Relaxed structures: Y4C2Te

The outermost plane of Te on both faces of a (11-20) film of Y4C2Te was replaced by S or Se. The film has 28 atoms in its cell. They relaxed, at the in-plane lattice that an earlier step gave it.

A (11-20) film of Y4C2Te, about 7 Å thick (on the ordered crystal's own axes), relaxed in PBEsol:
28
Lattice="13.3728 0.0009 0 -1.021 6.3166 0 0 0 18.5423" pbc="T T F"
Te -0.51 3.158 5.952
Y 2.14 1.38 6.554
Y 8.183 1.918 6.614
Y 4.169 4.4 6.614
Y 10.212 4.937 6.554
C 9.692 0.302 7.108
C 2.66 6.016 7.108
C 3.112 2.874 8.022
C 9.24 3.444 8.022
Te 0 0 8.164
Y 11.018 1.819 8.215
Y 1.333 4.499 8.215
Y 4.737 1.099 8.55
Y 7.614 5.218 8.55
Y 8.125 2.06 9.993
Y 4.227 4.257 9.993
Y 1.844 1.34 10.327
Y 10.508 4.977 10.327
Te -0.51 3.158 10.378
C 9.751 0.285 10.521
C 2.601 6.032 10.521
C 3.171 2.857 11.434
C 9.181 3.46 11.434
Y 4.679 1.241 11.928
Y 7.673 5.076 11.928
Y 10.723 1.779 11.988
Y 1.629 4.539 11.988
Te 0 0 12.591

A (11-20) film of Y4C2Te, about 7 Å thick (on the ordered crystal's own axes), with S for the outermost Te, relaxed in PBEsol:
28
Lattice="13.3728 0.0009 0 -1.021 6.3166 0 0 0 19.6386" pbc="T T F"
S -0.51 3.158 6.968
Y 2.052 1.455 7.121
Y 10.3 4.862 7.121
Y 8.212 1.857 7.164
Y 4.14 4.461 7.164
C 9.768 0.26 7.61
C 2.584 6.058 7.61
C 3.09 2.921 8.557
C 9.262 3.396 8.557
Te 0 0 8.722
Y 11.1 1.838 8.686
Y 1.252 4.48 8.686
Y 4.668 1.112 9.084
Y 7.684 5.206 9.084
Y 8.195 2.047 10.554
Y 4.157 4.27 10.554
Te -0.51 3.158 10.916
Y 1.762 1.321 10.953
Y 10.59 4.996 10.953
C 9.772 0.238 11.082
C 2.579 6.08 11.082
C 3.095 2.899 12.029
C 9.257 3.418 12.029
Y 4.651 1.302 12.475
Y 10.811 1.704 12.518
Y 1.541 4.613 12.518
Y 7.701 5.015 12.475
S 0 0 12.67

A (11-20) film of Y4C2Te, about 7 Å thick (on the ordered crystal's own axes), with Se for the outermost Te, relaxed in PBEsol:
28
Lattice="13.3728 0.0009 0 -1.021 6.3166 0 0 0 19.6386" pbc="T T F"
Se -0.51 3.158 6.801
Y 2.082 1.438 7.116
Y 10.27 4.88 7.116
Y 8.198 1.872 7.165
Y 4.154 4.445 7.165
C 9.737 0.267 7.625
C 2.615 6.051 7.625
C 3.1 2.912 8.564
C 9.252 3.406 8.564
Te 0 0 8.72
Y 11.063 1.818 8.719
Y 1.289 4.499 8.719
Y 4.697 1.115 9.087
Y 7.655 5.202 9.087
Y 8.165 2.044 10.552
Y 4.187 4.273 10.552
Y 1.799 1.341 10.919
Te -0.51 3.158 10.918
Y 10.553 4.977 10.919
C 9.762 0.247 11.074
C 2.59 6.07 11.074
C 3.125 2.892 12.013
C 9.227 3.425 12.013
Y 4.665 1.287 12.473
Y 10.781 1.721 12.522
Y 1.571 4.596 12.522
Y 7.687 5.031 12.473
Se 0 0 12.838
